Relaxed structures: SnMgO2

In SnMgO2 at 4 GPa, every O atom was replaced by S or Se. Each began in the structure of SnMgO2, and the atoms and the lattice relaxed at 4 GPa within its symmetry.

SnMgS2 (P4mm), at 4 GPa, relaxed in rev-vdW-DF2 (VASP):
{"group": "P4mm", "cell": {"a": 4.8, "c": 14.833}, "sites": [["Mg", "1a", 0, 0, 0.0467], ["Mg", "1b", 0.5, 0.5, 0.2038], ["Mg", "1b", 0.5, 0.5, 0.7014], ["Mg", "1b", 0.5, 0.5, 0.9605], ["S", "2c", 0, 0.5, 0.2287], ["S", "2c", 0, 0.5, 0.4992], ["S", "2c", 0, 0.5, 0.7416], ["S", "2c", 0, 0.5, 0.9964], ["Sn", "1a", 0, 0, 0.3191], ["Sn", "1a", 0, 0, 0.5876], ["Sn", "1a", 0, 0, 0.8305], ["Sn", "1b", 0.5, 0.5, 0.4187]]}

SnMgSe2 (P4mm), at 4 GPa, relaxed in rev-vdW-DF2 (VASP):
{"group": "P4mm", "cell": {"a": 5.006, "c": 14.762}, "sites": [["Mg", "1a", 0, 0, 0.0629], ["Mg", "1b", 0.5, 0.5, 0.1861], ["Mg", "1b", 0.5, 0.5, 0.6864], ["Mg", "1b", 0.5, 0.5, 0.9434], ["Se", "2c", 0, 0.5, 0.233], ["Se", "2c", 0, 0.5, 0.4994], ["Se", "2c", 0, 0.5, 0.7439], ["Se", "2c", 0, 0.5, 0.9985], ["Sn", "1a", 0, 0, 0.3288], ["Sn", "1a", 0, 0, 0.5944], ["Sn", "1a", 0, 0, 0.839], ["Sn", "1b", 0.5, 0.5, 0.4097]]}
